Crystal record: W3Ta2MoB2P2 (Pm)

W3Ta2MoB2P2 was modelled from W3Mo3B2P2 (Amm2; itself made from Mo3B2 by substitution) by replacing 66.7% of the Mo by Ta in an ordered pattern.

Structure relaxed by PBEsol in the program GPAW. Relaxed separately: the machine-learned potential PET-OMAD-S.

Computing times, on virtual CPUs of a shared server
Method | k-points | One run
PBEsol (GPAW) | 11×5×5 | 2.4 min on 4 CPUs
TPSS (VASP) | 11×5×5 | not given
PET-OMAD-S | n/a | under 1 s on 1 CPU
One run is the wall time to compute the 10-atom cell from scratch, at fixed geometry with those k-points, plus any analysis of its bands, orbitals and charges, which differs between methods.

The density of states is a broadened average over interpolated bands, and can be 20% or more from the value at the Fermi level itself. The formation energy's elemental references include orthorhombic P.

Property | PBEsol | PET-OMAD-S
Formation energy (eV/atom) | −0.414 | −0.426
Volume per atom (Å³) | 13.07 | 12.95
Bulk modulus (GPa) | n/a | 262
Density of states within 0.4 eV of E_F (states/eV per atom) | 0.47 | n/a

It has no band gap in PBEsol, and the states at the Fermi level are mainly W d and Ta d.

At 0 K, PET-OMAD-S finds no imaginary vibration in a supercell of 20 atoms. Its PBEsol energy of mixing from W3Mo3B2P2 and W3Ta3B2P2 in the Amm2 structure is −6 meV/atom.

The crystal is monoclinic (Pm). Its primitive cell in JSON:
{"lattice_angstrom": [[-3.195, 0.0, 0.0], [0.0, -4.8969, 4.5209], [0.0, 4.5542, 4.1466]], "species": ["B", "B", "P", "P", "Ta", "Ta", "Mo", "W", "W", "W"], "fractional": [[0.0, 0.1073, 0.12], [0.0, 0.9014, 0.8756], [0.0, 0.6467, 0.3626], [0.0, 0.3655, 0.6329], [0.5, 0.1534, 0.8452], [0.5, 0.6824, 0.6866], [0.5, 0.8554, 0.139], [0.0, 0.9969, 0.4936], [0.0, 0.4959, 0.0138], [0.5, 0.2949, 0.3307]]}